Tetragonal Y5Rh11Co4C4 from first principles

The starting structure is that of Y5Rh15B4 (P4/mmm), with the Rh on one of its sites replaced by Co, and B replaced by C.

Method
VASP relaxed the atoms and the lattice in PBE, with PBE PAW potentials (C, Co, Y_sv, Rh_pv), a 520 eV cutoff, Gaussian smearing of 0.1 eV and 7×7×1 k-points along the computed cell's own vectors. The spins are collinear and spin–orbit coupling is left out, so no moment has an orbital part. An atom's moment is the part within a sphere round it, so the atoms' moments needn't add up to the cell's. In a test, a search of spin orders like the one below ended with antiparallel spins for three in four known antiferromagnets, and with parallel ones for seven in eight ferromagnets.

Computing times, on virtual CPUs of a shared server
Method | k-points | Work | Runs | Total CPU time
PBE (VASP) | 7×7×1 | 1 cell of 24 atoms, relaxed | 6 | 7.4 h
A total includes any relaxation, mostly from another method's geometry, and further runs for band edges, spin states, other properties or references, whose cells and meshes can differ.

The PBE formation energy is against the pure elements, each relaxed by the same method, and has no fitted corrections. In a test on known compounds, such values lay typically 0.05 eV per atom from measured enthalpies, and over 0.18 in one case of ten. It doesn't show whether the crystal is stable against other compounds.

Structure
The crystal is tetragonal (P4/mmm). Its 24-atom cell in JSON:
{"lattice_angstrom": [[4.0466, 0.0, 0.0], [0.0, 4.0466, 0.0], [0.0, 0.0, 20.8068]], "species": ["C", "C", "C", "C", "Co", "Co", "Co", "Co", "Y", "Y", "Y", "Y", "Y", "Rh", "Rh", "Rh", "Rh", "Rh", "Rh", "Rh", "Rh", "Rh", "Rh", "Rh"], "fractional": [[0.5, 0.5, 0.1872], [0.5, 0.5, 0.4008], [0.5, 0.5, 0.5992], [0.5, 0.5, 0.8128], [0.5, 0.0, 0.4039], [0.5, 0.0, 0.5961], [0.0, 0.5, 0.4039], [0.0, 0.5, 0.5961], [0.0, 0.0, 0.9031], [0.0, 0.0, 0.0969], [0.0, 0.0, 0.3066], [0.0, 0.0, 0.5], [0.0, 0.0, 0.6934], [0.5, 0.5, 0.9069], [0.5, 0.5, 0.0931], [0.5, 0.5, 0.3057], [0.5, 0.5, 0.5], [0.5, 0.5, 0.6943], [0.5, 0.0, 0.0], [0.5, 0.0, 0.2055], [0.5, 0.0, 0.7945], [0.0, 0.5, 0.0], [0.0, 0.5, 0.2055], [0.0, 0.5, 0.7945]]}

Spin moments in μB, in the same order of atoms:
PBE: 0.00 −0.02 0.02 0.00 0.40 −0.40 0.40 −0.40 0.00 0.00 −0.04 0.00 0.04 0.00 0.00 −0.02 0.00 0.02 0.00 −0.01 0.01 0.00 −0.01 0.01

Results
Net spin moment of the 24-atom cell: PBE gives 0.00 μB
Formation energy: PBE gives −0.402 eV/atom
Volume: PBE gives 14.20 Å³ per atom

In PBE the state given has antiparallel spins that cancel, and no gap or one of under 0.1 eV. Its spins started with sizes of 2.5 μB on Co. The crystal was first relaxed from a start with parallel spins, and two other patterns of signs were then tried at that geometry. The lower lay 2 meV per atom of Co below the first state, so it was relaxed in its turn and is the one given. The first had parallel spins, with a net moment of 0.65 μB for this cell. So small a difference leaves the true order open. The relaxation kept the symmetry of the atoms and their starting spins. Any distortions of under 0.02 Å were then averaged out.